Trigonal CdSn3S3Se from first principles

CdSn3S3Se was built from MgPb3S3Se (R3m; itself made from Pb4S3Se by substitution) by replacing Mg by Cd, then replacing Pb by Sn.

Method
r2SCAN: meta-GGA DFT (VASP), gave the structure
HSE06: hybrid DFT (VASP), at the r2SCAN geometry
PBEsol: plane-wave DFT (VASP), relaxed for itself
SevenNet-0: machine-learned potential, relaxed for itself

Computing times, on virtual CPUs of a shared Intel Xeon server
Method | k-points | One run
r2SCAN (VASP) | 11×11×11 | 3.5 min on 12 CPUs
PBEsol (VASP) | 11×11×11 | 4.3 min on 2 CPUs
SCAN0 (VASP) | 4×4×4 | 8.5 min on 16 CPUs
HSE06 (VASP) | 6×6×6 | 68 min on 16 CPUs
SevenNet-0 | n/a | under 1 s on 1 CPU
One run is the wall time to compute the 8-atom cell from scratch, at fixed geometry with those k-points, plus any analysis of its bands, orbitals and charges, which differs between methods. Semilocal runs correct the energies, forces and stresses of SCAN0 (VASP) for a coarse k-mesh, and a single run's time leaves them out.

The formation energy's elemental references include the S8 molecule.

Structure
Trigonal, R3m (No. 160, hexagonal axes), with a = 4.097 Å, c = 39.897 Å
Cd 3a (0, 0, 0.8745)
S 3a (0, 0, 0.2442), 3a (0, 0, 0.5036), 3a (0, 0, 0.7527)
Se 3a (0, 0, 0.9986)
Sn 3a (0, 0, 0.1285), 3a (0, 0, 0.3777), 3a (0, 0, 0.6203)

Cd has 6 S at 2.78 to 2.80 Å.

Stability
At 0 K, SevenNet-0 finds a vibration that is very soft or unstable.

Properties
Band gap (eV): r2SCAN gives 0.25, HSE06 gives 0.40, PBEsol gives 0.05
Formation energy (eV/atom): r2SCAN gives −0.459, PBEsol gives −0.456, SevenNet-0 gives −0.435
Volume per atom (Å³): r2SCAN gives 24.17, PBEsol gives 23.39, SevenNet-0 gives 25.37

The r2SCAN gap is so narrow that the bands may be crossed or inverted. SCAN0 typically makes a semiconductor's gap 0.7 eV too wide. The hybrid SCAN0 in the program VASP disagrees on the band gap, giving 0.94 eV.